Relaxed structures: In2GaAs3

Films of In2GaAs3 with (100) faces were cut to different thicknesses. Each has the bulk's composition, and bare surfaces. Indices refer to the conventional cell of the ordered crystal (Imm2). On the cubic axes of the simpler crystal in which Ga and In aren't told apart, (100) is of the type {110}. The in-plane lattice was held at the bulk's, and all atoms relaxed.

The (100) surface of In2GaAs3 (Imm2), 4.3 Å film, relaxed in PBE (VASP):
12
Lattice="12.8127 0 0 0 6.0496 0 0 0 15.1331" pbc="T T F"
As 0 3.104 6.218
As 4.4 3.321 6.244
As 8.413 3.321 6.244
In 2.137 4.306 7.244
In 10.676 4.306 7.244
Ga 6.406 4.33 7.279
Ga 0 1.305 7.854
In 4.27 1.281 7.889
In 8.543 1.281 7.889
As 6.406 0.079 8.915
As 2.006 0.296 8.889
As 10.806 0.296 8.889

The (100) surface of In2GaAs3 (Imm2), 6.4 Å film, relaxed in PBE (VASP):
18
Lattice="12.8127 0 0 0 6.0496 0 0 0 17.2662" pbc="T T F"
As 4.408 3.067 6.223
As 8.405 3.067 6.223
As 0 2.854 6.328
In 2.155 4.322 6.859
Ga 6.406 4.305 6.94
In 10.657 4.322 6.859
As 6.406 0.083 8.633
As 2.045 0.289 8.633
As 10.767 0.289 8.633
Ga 0 1.803 8.633
In 4.295 1.789 8.633
In 8.517 1.789 8.633
Ga 6.406 4.305 10.326
In 2.155 4.322 10.407
In 10.657 4.322 10.407
As 0 2.854 10.939
As 4.408 3.067 11.043
As 8.405 3.067 11.043

The (100) surface of In2GaAs3 (Imm2), 8.5 Å film, relaxed in PBE (VASP):
24
Lattice="12.8127 0 0 0 6.0496 0 0 0 19.3992" pbc="T T F"
As 4.421 3.086 6.205
As 8.392 3.086 6.205
As 0 2.847 6.29
In 2.154 4.249 6.972
In 10.659 4.249 6.972
Ga 6.406 4.264 7.067
Ga 0 1.66 8.485
In 4.301 1.671 8.489
In 8.511 1.671 8.489
As 2.046 0.216 8.677
As 10.766 0.216 8.677
As 6.406 0.008 8.76
As 0 3.033 10.639
As 4.36 3.241 10.722
As 8.453 3.241 10.722
In 2.105 4.696 10.911
Ga 6.406 4.685 10.914
In 10.708 4.696 10.911
Ga 0 1.239 12.332
In 4.253 1.224 12.427
In 8.56 1.224 12.427
As 6.406 5.872 13.109
As 1.986 0.061 13.194
As 10.827 0.061 13.194
